Relaxed structures: La2MnAuN

The amount of Co in La2MnAuN was varied, by putting it in place of one Mn atom in cells of 30 and 20 atoms. In each cell the atoms and the lattice relaxed.

Co substituting for Mn in La2MnAuN (P4/mmm), 16.7% Co, spin-polarized, relaxed in r2SCAN (doubtful):
{"group": "I4/mmm", "cell": {"a": 7.478, "c": 23.004}, "sites": [["Au", "4c", 0, 0.5, 0], ["Au", "8g", 0, 0.5, 0.1659], ["Co", "2a", 0, 0, 0], ["La", "8f", 0.25, 0.25, 0.25], ["La", "16m", 0.2497, 0.2497, 0.4183], ["Mn", "2b", 0, 0, 0.5], ["Mn", "4e", 0, 0, 0.1625], ["Mn", "4e", 0, 0, 0.332], ["N", "4e", 0, 0, 0.0792], ["N", "4e", 0, 0, 0.2473], ["N", "4e", 0, 0, 0.4161]]}

Co substituting for Mn in La2MnAuN (P4/mmm), 16.7% Co, spin-polarized, relaxed in PBEsol (doubtful):
{"group": "I4/mmm", "cell": {"a": 7.391, "c": 21.996}, "sites": [["Au", "4c", 0, 0.5, 0], ["Au", "8g", 0, 0.5, 0.1661], ["Co", "2a", 0, 0, 0], ["La", "8f", 0.25, 0.25, 0.25], ["La", "16m", 0.2497, 0.2497, 0.4173], ["Mn", "2b", 0, 0, 0.5], ["Mn", "4e", 0, 0, 0.1645], ["Mn", "4e", 0, 0, 0.3321], ["N", "4e", 0, 0, 0.0818], ["N", "4e", 0, 0, 0.248], ["N", "4e", 0, 0, 0.4161]]}

Co substituting for Mn in La2MnAuN (P4/mmm), 16.7% Co, spin-polarized, relaxed in r2SCAN+rVV10:
{"group": "I4/mmm", "cell": {"a": 7.38, "c": 23.265}, "sites": [["Au", "4c", 0, 0.5, 0], ["Au", "8g", 0, 0.5, 0.1665], ["Co", "2a", 0, 0, 0], ["La", "8f", 0.25, 0.25, 0.25], ["La", "16m", 0.2463, 0.2463, 0.0813], ["Mn", "2b", 0, 0, 0.5], ["Mn", "4e", 0, 0, 0.1653], ["Mn", "4e", 0, 0, 0.3338], ["N", "4e", 0, 0, 0.0828], ["N", "4e", 0, 0, 0.2497], ["N", "4e", 0, 0, 0.4168]]}

Co substituting for Mn in La2MnAuN (P4/mmm), 25% Co, spin-polarized, relaxed in r2SCAN (doubtful):
{"group": "I4/mmm", "cell": {"a": 7.5, "c": 15.164}, "sites": [["Au", "4c", 0, 0.5, 0], ["Au", "4d", 0, 0.5, 0.25], ["Co", "2a", 0, 0, 0], ["La", "16m", 0.2492, 0.2492, 0.3761], ["Mn", "2b", 0, 0, 0.5], ["Mn", "4e", 0, 0, 0.2445], ["N", "4e", 0, 0, 0.1194], ["N", "4e", 0, 0, 0.3723]]}

Co substituting for Mn in La2MnAuN (P4/mmm), 25% Co, spin-polarized, relaxed in PBEsol (doubtful):
{"group": "I4/mmm", "cell": {"a": 7.398, "c": 14.556}, "sites": [["Au", "4c", 0, 0.5, 0], ["Au", "4d", 0, 0.5, 0.25], ["Co", "2a", 0, 0, 0], ["La", "16m", 0.2492, 0.2492, 0.375], ["Mn", "2b", 0, 0, 0.5], ["Mn", "4e", 0, 0, 0.2474], ["N", "4e", 0, 0, 0.1233], ["N", "4e", 0, 0, 0.373]]}

Co substituting for Mn in La2MnAuN (P4/mmm), 25% Co, spin-polarized, relaxed in r2SCAN+rVV10 (doubtful):
{"group": "I4/mmm", "cell": {"a": 7.375, "c": 15.448}, "sites": [["Au", "4c", 0, 0.5, 0], ["Au", "4d", 0, 0.5, 0.25], ["Co", "2a", 0, 0, 0], ["La", "16m", 0.2466, 0.2466, 0.1225], ["Mn", "2b", 0, 0, 0.5], ["Mn", "4e", 0, 0, 0.2489], ["N", "4e", 0, 0, 0.1244], ["N", "4e", 0, 0, 0.3748]]}
